Computed properties of LiBiNF (P3m1)

This crystal was derived from CuInNF (P3m1; itself made from ZnO by substitution) by replacing In by Al, then replacing Al by Bi, then replacing Cu by Li.

Structure relaxed by rev-vdW-DF2 in the program VASP. Also run on that structure: the hybrid HSE06 (VASP).

Computing times, on virtual CPUs of a shared server
Method | k-points | One run
rev-vdW-DF2 (VASP) | 10×10×4 | 2.1 min on 1 CPU
HSE06 (VASP) | 6×6×2 | 1.9 min on 2 CPUs
One run is the wall time to compute the 4-atom cell from scratch, at fixed geometry with those k-points, plus any analysis of its bands, orbitals and charges, which differs between methods.

A machine-learned potential finds that this structure, once disturbed, distorts and gains at least 23 meV per atom. Spin-orbit coupling is left out of the properties listed below, though the crystal holds Bi.

The crystal is trigonal (P3m1). Its primitive cell in POSCAR format:
LiBiNF
1.0
3.3833 0 0
-1.6916 2.93 0
0 0 6.6135
N F Li Bi
1 1 1 1
Direct
0 0 0.8237
0.6667 0.3333 0.4399
0 0 0.5071
0.6667 0.3333 0.9899

Li has 3 F at 2.00 and 1 N at 2.09 Å; Bi has 3 N at 2.24 Å.

Property | rev-vdW-DF2 | HSE06
Band gap (eV) | 1.47 | 2.40
Formation energy (eV/atom) | −1.081 | n/a
Volume per atom (Å³) | 16.39 | n/a
Harmonic-mean electron mass (m_e) | 0.302 | n/a
Harmonic-mean hole mass (m_e) | 1.86 | n/a

In rev-vdW-DF2 the gap is indirect; the valence edge is mainly N p and F p; the conduction edge is mainly Bi p and N s. Local-orbital optB88-vdW in the program CP2K has no result, as it failed a test of convergence.